Relaxed structures: CoPtAl2

In CoPtAl2, one Pt atom in 8 was replaced by Zn, Pd or Ag. All runs used one cell of 32 atoms, in which the atoms and the lattice relaxed.

Zn substituting for Pt in CoPtAl2 (P4/mmm), 1 in 8, spin-polarized, relaxed in PBE:
{"group": "I4/mmm", "cell": {"a": 8.442, "c": 11.878}, "sites": [["Al", "16n", 0, 0.2495, 0.3647], ["Al", "16n", 0, 0.2515, 0.1376], ["Co", "4d", 0, 0.5, 0.25], ["Co", "4e", 0, 0, 0.2494], ["Co", "8f", 0.25, 0.25, 0.25], ["Pt", "2b", 0, 0, 0.5], ["Pt", "4c", 0, 0.5, 0], ["Pt", "8h", 0.2462, 0.2462, 0], ["Zn", "2a", 0, 0, 0]]}

Pd substituting for Pt in CoPtAl2 (P4/mmm), 1 in 8, spin-polarized, relaxed in PBE:
{"group": "I4/mmm", "cell": {"a": 8.465, "c": 11.815}, "sites": [["Al", "16n", 0, 0.2494, 0.1359], ["Al", "16n", 0, 0.2503, 0.3643], ["Co", "4d", 0, 0.5, 0.25], ["Co", "4e", 0, 0, 0.2514], ["Co", "8f", 0.25, 0.25, 0.25], ["Pd", "2a", 0, 0, 0], ["Pt", "2b", 0, 0, 0.5], ["Pt", "4c", 0, 0.5, 0], ["Pt", "8h", 0.2496, 0.2496, 0]]}

Ag substituting for Pt in CoPtAl2 (P4/mmm), 1 in 8, spin-polarized, relaxed in PBE:
{"group": "I4/mmm", "cell": {"a": 8.472, "c": 11.873}, "sites": [["Ag", "2a", 0, 0, 0], ["Al", "16n", 0, 0.2495, 0.3648], ["Al", "16n", 0, 0.2528, 0.1377], ["Co", "4d", 0, 0.5, 0.25], ["Co", "4e", 0, 0, 0.2508], ["Co", "8f", 0.25, 0.25, 0.25], ["Pt", "2b", 0, 0, 0.5], ["Pt", "4c", 0, 0.5, 0], ["Pt", "8h", 0.2497, 0.2497, 0]]}
